Crystal record: Li2MnAlO4 (Pmn21)

This crystal was derived from Li2FeAlO4 (Pmn21) by replacing Fe by Mn.

VASP relaxed the cell in PBEsol, with PBE PAW potentials (Li_sv, O, Al, Mn_pv), a 520 eV cutoff, Gaussian smearing of 0.1 eV. A copy was also relaxed with the machine-learned potential PET-OMat-S and rSCAN (VASP).

Computing times, on virtual CPUs of a shared Intel Xeon server
Method | k-points | One run
PBEsol (VASP) | 5×6×6 | 5.2 min on 2 CPUs
rSCAN (VASP) | 5×6×6 | 3.2 min on 8 CPUs
HSE06 (VASP) | 3×3×3 | 9.5 min on 16 CPUs
PET-OMat-S | n/a | under 1 s on 1 CPU
One run is the wall time to compute the 16-atom cell from scratch, at fixed geometry with those k-points, plus any analysis of its bands, orbitals and charges, which differs between methods.

PBEsol often misses the gap of magnetic compounds like this one. The formation energy's elemental references include antiferromagnetic fcc Mn. Bulk Li2MnAlO4 was computed with parallel spins. At its relaxed geometry under PBEsol, one antiparallel start ends within 15 meV per magnetic atom, so the true order is left open.

The crystal is orthorhombic (Pmn21). Its primitive cell in POSCAR format:
Li2MnAlO4
1.0
6.4828 0 0
0 -5.3779 0
0 0 -4.6873
Li O Al Mn
4 8 2 2
Direct
0.7536 0.6668 0.0179
0.7464 0.3332 0.5179
0.2464 0.6668 0.0179
0.2536 0.3332 0.5179
0 0.8524 0.1263
0 0.1654 0.6157
0.7325 0.3073 0.0968
0.7675 0.6927 0.5968
0.5 0.8346 0.1157
0.5 0.1476 0.6263
0.2325 0.6927 0.5968
0.2675 0.3073 0.0968
0 0.847 0.5058
0.5 0.153 0.0058
0 0.1955 0.0228
0.5 0.8045 0.5228

At 0 K, PET-OMat-S finds no imaginary vibration in a supercell of 64 atoms.

Formation energy (eV/atom): PBEsol gives −2.225, rSCAN gives −2.494
Spin moment per atom (μB): PBEsol gives 0.50, rSCAN gives 0.50
Volume per atom (Å³): PBEsol gives 10.21, PET-OMat-S gives 10.76, rSCAN gives 10.33
Bulk modulus (GPa): PET-OMat-S gives 81

It has no band gap in PBEsol, and the states at the Fermi level are mainly Mn d and O p.